Computed properties of GeScInS4 (R3m)

This crystal was modelled from GeBiSbTe4 (R3m; itself made from GeSb2Te4 by substitution) by replacing Te by S, then replacing Bi by Sc, then replacing Sb by In.

The geometry is from rVV10 (our DFT code, 420 eV cutoff) under symmetry constraints. Single-point runs followed with the hybrid HSEsol (our DFT code) and r2SCAN (our DFT code).

Computing times, on virtual CPUs of a shared Intel Xeon (Granite Rapids) server
Method | k-points | One run
rVV10 (our DFT code) | 10×10×10 | 3.2 min on 1 CPU
r2SCAN (our DFT code) | 10×10×10 | 4.2 min on 1 CPU
HSEsol (our DFT code) | 6×6×6 | 2 min on 6 CPUs
One run is the wall time to compute the 7-atom cell from scratch, at fixed geometry with those k-points, plus any analysis of its bands, orbitals and charges, which differs between methods.

The HSEsol k-mesh misses a band edge, which was reached by a step of 0.11 eV along the rVV10 bands. The formation energy's elemental references include the S8 molecule. In r2SCAN, the conduction edge lies off the points of symmetry and was only roughly located, which at times puts the electron mass 10% or more off. In r2SCAN, the valence edge lies off the points of symmetry and was only roughly located, which at times puts the hole mass 10% or more off. The geometry comes from the rVV10 functional, which tends to make lattice constants too large, by up to about 3%.

Trigonal, R3m (No. 160, hexagonal axes), with a = 3.781 Å, c = 38.454 Å
Ge 3a (0, 0, 0.5653)
In 3a (0, 0, 0.4277)
S 3a (0, 0, 0.8658), 3a (0, 0, 0.1271), 3a (0, 0, 0.7108), 3a (0, 0, 0.3019)
Sc 3a (0, 0, 0.0014)

Sc has 6 S at 2.52 to 2.73 Å; In has 6 S at 2.52 to 2.92 Å; Ge has 3 S at 2.52 Å.

Property | Method and value
Band gap (eV) | rVV10 gives 0.26, HSEsol gives 0.74, r2SCAN gives 0.41
Formation energy (eV/atom) | rVV10 gives −1.042
Volume per atom (Å³) | rVV10 gives 22.67
Harmonic-mean electron mass (m_e) | r2SCAN gives 4.641
Harmonic-mean hole mass (m_e) | r2SCAN gives 0.76

Local-orbital LDA in the program CP2K disagrees on the volume per atom, giving 20.40 Å³.